Relaxed structures: Sn

A uniaxial stress strained pure Sn along [001]. Positive strain is tensile. The atoms and the rest of the lattice relaxed, so that the only stress is the imposed one.

Sn (P4/nmm), relaxed in PBEsol (GPAW) (doubtful: this method may have relaxed the cell to another structure than the given one):
{"group": "P4/nmm", "origin": 2, "cell": {"a": 3.97, "c": 3.327}, "sites": [["Sn", "2c", 0.25, 0.25, 0.7516]]}

Sn (P4/nmm), relaxed in LDA (VASP) (doubtful: this method may have relaxed the cell to another structure than the given one):
{"group": "P4/nmm", "origin": 2, "cell": {"a": 3.927, "c": 3.33}, "sites": [["Sn", "2c", 0.25, 0.25, 0.7496]]}

Sn (P4/nmm), -2% uniaxial strain along [001], relaxed in PBEsol (GPAW):
{"group": "P4/mmm", "cell": {"a": 3.034, "c": 3.041}, "sites": [["Sn", "1b", 0, 0, 0.5]]}

Sn (P4/nmm), -1% uniaxial strain along [001], relaxed in PBEsol (GPAW):
{"group": "P4/nmm", "origin": 2, "cell": {"a": 4.214, "c": 3.072}, "sites": [["Sn", "2c", 0.25, 0.25, 0.6103]]}

Sn (P4/nmm), +1% uniaxial strain along [001], relaxed in PBEsol (GPAW):
{"group": "P4/nmm", "origin": 2, "cell": {"a": 4.094, "c": 3.135}, "sites": [["Sn", "2c", 0.25, 0.25, 0.6894]]}

Sn (P4/nmm), +2% uniaxial strain along [001], relaxed in PBEsol (GPAW):
{"group": "P4/nmm", "origin": 2, "cell": {"a": 4.08, "c": 3.166}, "sites": [["Sn", "2c", 0.25, 0.25, 0.695]]}

Sn (P4/nmm), +2% uniaxial strain along [001], other dimensions held, relaxed in PBEsol (GPAW):
{"group": "P4/nmm", "origin": 2, "cell": {"a": 4.199, "c": 3.166}, "sites": [["Sn", "2c", 0.25, 0.25, 0.6507]]}
